Relaxed structures: PbSnTe2

In PbSnTe2, every Te atom was replaced by S or Se. Each began in the structure of PbSnTe2, and the atoms and the lattice relaxed within its symmetry.

PbSnTe2 (R3m), relaxed in revPBE0 (our DFT code):
{"group": "R3m", "cell": {"a": 4.471, "c": 25.209}, "sites": [["Pb", "3a", 0, 0, 0.9961], ["Sn", "3a", 0, 0, 0.1693], ["Te", "3a", 0, 0, 0.5955], ["Te", "3a", 0, 0, 0.7731]]}

PbSnS2 (R3m), relaxed in HSE06 (our DFT code):
{"group": "R3m", "cell": {"a": 4.052, "c": 22.801}, "sites": [["Pb", "3a", 0, 0, 0.0039], ["S", "3a", 0, 0, 0.2269], ["S", "3a", 0, 0, 0.4031], ["Sn", "3a", 0, 0, 0.8322]]}

PbSnS2 (R3m), relaxed in PBEsol (our DFT code):
{"group": "R3m", "cell": {"a": 4.016, "c": 21.642}, "sites": [["Pb", "3a", 0, 0, 0.0008], ["S", "3a", 0, 0, 0.5924], ["S", "3a", 0, 0, 0.7692], ["Sn", "3a", 0, 0, 0.1715]]}

PbSnS2 (R3m), relaxed in r2SCAN (our DFT code):
{"group": "R3m", "cell": {"a": 4.047, "c": 22.865}, "sites": [["Pb", "3a", 0, 0, 0.0037], ["S", "3a", 0, 0, 0.2269], ["S", "3a", 0, 0, 0.4034], ["Sn", "3a", 0, 0, 0.8321]]}

PbSnS2 (R3m), relaxed in revPBE0 (our DFT code):
{"group": "R3m", "cell": {"a": 4.067, "c": 23.638}, "sites": [["Pb", "3a", 0, 0, 0.0055], ["S", "3a", 0, 0, 0.2256], ["S", "3a", 0, 0, 0.4009], ["Sn", "3a", 0, 0, 0.834]]}

PbSnS2 (R3m), relaxed in LDA (CP2K):
{"group": "R3m", "cell": {"a": 3.957, "c": 21.693}, "sites": [["Pb", "3a", 0, 0, 0.0008], ["S", "3a", 0, 0, 0.2295], ["S", "3a", 0, 0, 0.4065], ["Sn", "3a", 0, 0, 0.8293]]}

PbSnSe2 (R3m), relaxed in optB88-vdW (VASP):
{"group": "R3m", "cell": {"a": 4.229, "c": 22.973}, "sites": [["Pb", "3a", 0, 0, 0.9996], ["Se", "3a", 0, 0, 0.231], ["Se", "3a", 0, 0, 0.4063], ["Sn", "3a", 0, 0, 0.8292]]}

PbSnSe2 (R3m), relaxed in revPBE0 (our DFT code):
{"group": "R3m", "cell": {"a": 4.225, "c": 23.994}, "sites": [["Pb", "3a", 0, 0, 0.9958], ["Se", "3a", 0, 0, 0.5973], ["Se", "3a", 0, 0, 0.7732], ["Sn", "3a", 0, 0, 0.1676]]}

PbSnSe2 (R3m), relaxed in LDA (CP2K):
{"group": "R3m", "cell": {"a": 4.102, "c": 22.379}, "sites": [["Pb", "3a", 0, 0, 0.9998], ["Se", "3a", 0, 0, 0.5933], ["Se", "3a", 0, 0, 0.7696], ["Sn", "3a", 0, 0, 0.1712]]}
